NaAgS (Cmme)

The starting structure is a calculated one from the Open Quantum Materials Database.

How was it computed?
The geometry is from PBEsol (Quantum ESPRESSO, 80 Ry cutoff) under symmetry constraints. Single-point runs followed with the hybrid HSE06 (VASP). Values from the machine-learned potential MACE-MPA-0 and r2SCAN (GPAW) follow a separate relaxation.

Computing times, on virtual CPUs of a shared Intel Xeon server
Method | k-points | One run
PBEsol (Quantum ESPRESSO) | 5×5×5 | 3.6 min on 1 CPU
r2SCAN (GPAW) | 5×5×5 | not given
TASK (VASP) | 5×5×5 | not given
DD-RSH-CAM (VASP) | 3×3×3 | not given
HSE06 (VASP) | 3×3×3 | not given
MACE-MPA-0 | n/a | under 1 s on 1 CPU
One run is the wall time to compute the 6-atom cell from scratch, at fixed geometry with those k-points, plus any analysis of its bands, orbitals and charges, which differs between methods. One run of DD-RSH-CAM (VASP) leaves out the run for its permittivity.

The formation energy's elemental references include the S8 molecule.

What does the calculation predict?
Band gap (eV): PBEsol gives 2.06, HSE06 gives 3.14, r2SCAN gives 2.42
Formation energy (eV/atom): PBEsol gives −0.585, MACE-MPA-0 gives −0.633, r2SCAN gives −0.739
Volume per atom (Å³): PBEsol gives 23.52, MACE-MPA-0 gives 25.01, r2SCAN gives 23.99
Bulk modulus (GPa): PBEsol gives 30, MACE-MPA-0 gives 29
Harmonic-mean electron mass (m_e): PBEsol gives 0.371, r2SCAN gives 0.448
Harmonic-mean hole mass (m_e): PBEsol gives 0.80, r2SCAN gives 0.79
Shear modulus (GPa): PBEsol gives 7, MACE-MPA-0 gives 8

In PBEsol the gap is indirect; the valence edge is mainly S p and Ag d.

What is known of its stability?
At 0 K, PBEsol finds no imaginary vibration at the zone centre, though MACE-MPA-0 finds a vibration that is very soft or unstable.

Where are the atoms?
The crystal is orthorhombic (Cmme). Its primitive cell in fractional coordinates:
a, b, c = 4.955, 4.955, 5.796 Å; α, β, γ = 90°, 90°, 97.48°
Na 0.75 0.75 0
Na 0.25 0.25 0
S 0.25 0.75 0.2115
S 0.75 0.25 0.7885
Ag 0.5 0 0.5
Ag 0 0.5 0.5